Relaxed structures: FeNiB2

A uniaxial stress strained FeNiB2 along [010]. Positive strain is tensile. Indices refer to the conventional cell of the ordered crystal (Amm2). The atoms and the rest of the lattice relaxed, so that the only stress is the imposed one.

FeNiB2 (Amm2), -2% uniaxial strain along [010], spin-polarized, relaxed in PBEsol:
{"group": "Amm2", "cell": {"a": 3.022, "b": 2.795, "c": 7.278}, "sites": [["B", "2a", 0, 0, 0.571], ["B", "2b", 0.5, 0, 0.4268], ["Fe", "2a", 0, 0, 0.8593], ["Ni", "2b", 0.5, 0, 0.1428]]}

FeNiB2 (Amm2), -1% uniaxial strain along [010], spin-polarized, relaxed in PBEsol:
{"group": "Amm2", "cell": {"a": 3.006, "b": 2.823, "c": 7.271}, "sites": [["B", "2a", 0, 0, 0.571], ["B", "2b", 0.5, 0, 0.4272], ["Fe", "2a", 0, 0, 0.859], ["Ni", "2b", 0.5, 0, 0.1429]]}

FeNiB2 (Amm2), +1% uniaxial strain along [010], spin-polarized, relaxed in PBEsol:
{"group": "Amm2", "cell": {"a": 2.978, "b": 2.88, "c": 7.252}, "sites": [["B", "2a", 0, 0, 0.571], ["B", "2b", 0.5, 0, 0.4276], ["Fe", "2a", 0, 0, 0.8584], ["Ni", "2b", 0.5, 0, 0.143]]}

FeNiB2 (Amm2), +2% uniaxial strain along [010], spin-polarized, relaxed in PBEsol:
{"group": "Amm2", "cell": {"a": 2.965, "b": 2.909, "c": 7.241}, "sites": [["B", "2a", 0, 0, 0.571], ["B", "2b", 0.5, 0, 0.4277], ["Fe", "2a", 0, 0, 0.8582], ["Ni", "2b", 0.5, 0, 0.1431]]}

FeNiB2 (Amm2), +2% uniaxial strain along [010], other dimensions held, spin-polarized, relaxed in PBEsol:
{"group": "Amm2", "cell": {"a": 2.992, "b": 2.909, "c": 7.262}, "sites": [["B", "2a", 0, 0, 0.5707], ["B", "2b", 0.5, 0, 0.4279], ["Fe", "2a", 0, 0, 0.8584], ["Ni", "2b", 0.5, 0, 0.1429]]}
